Monoclinic W2SnSe5Te from first principles

W2SnSe5Te was derived from W2SnS5Te (Cm; itself made from WS2 by substitution) by replacing S by Se.

Structure relaxed by r2SCAN+rVV10 in our DFT code. Also run on that structure: the hybrid HSE06 (our DFT code) and the hybrid HISS (our DFT code). Relaxed separately: rVV10 (our DFT code).

Computing times, on virtual CPUs of a shared Intel Xeon server
Method | k-points | One run
r2SCAN+rVV10 (our DFT code) | 10×5×10 | 2.9 min on 6 CPUs
r2SCAN+rVV10 (VASP) | 10×5×10 | not given
rVV10 (our DFT code) | 10×5×10 | 5.9 min on 2 CPUs
HISS (our DFT code) | 5×3×5 | 2.5 min on 4 CPUs
HSE06 (our DFT code) | 5×3×5 | 1.8 min on 4 CPUs
One run is the wall time to compute the 9-atom cell from scratch, at fixed geometry with those k-points, plus any analysis of its bands, orbitals and charges, which differs between methods.

Spin-orbit coupling is left out of the properties listed below, though the crystal holds Te and W. HISS is a doubly range-separated hybrid on PBE, with exact exchange only at middle range. The density of states is a broadened average over interpolated bands, and can be 20% or more from the value at the Fermi level itself.

The crystal is monoclinic (Cm). Its primitive cell in POSCAR format:
W2SnSe5Te
1.0
0 3.4683 0
-2.896 0 6.9392
8.6465 -1.7341 0.5824
Se Sn Te W
5 1 1 2
Direct
0.393 0.0328 0.7861
0.508 0.7421 0.0161
0.0307 0.3417 0.0613
0.1488 0.069 0.2976
0.8436 0.4265 0.6872
0.6482 0.3399 0.2964
0.7414 0.7326 0.4828
0.3586 0.6825 0.7171
0.9903 0.9764 0.9807

Property | Method and value
Band gap (eV) | r2SCAN+rVV10 gives 0.30, HSE06 gives 0.58, rVV10 gives 0.00, HISS gives 0.70
Formation energy (eV/atom) | r2SCAN+rVV10 gives −0.294, rVV10 gives −0.189
Volume per atom (Å³) | r2SCAN+rVV10 gives 23.77, rVV10 gives 24.74
Density of states within 0.4 eV of E_F (states/eV per atom) | rVV10 gives 0.36

In r2SCAN+rVV10 the gap is indirect; the valence edge is mainly Se p and W d; the conduction edge is mainly Se p and W d. r2SCAN in our DFT code has no result, as its electronic state failed the program's own checks.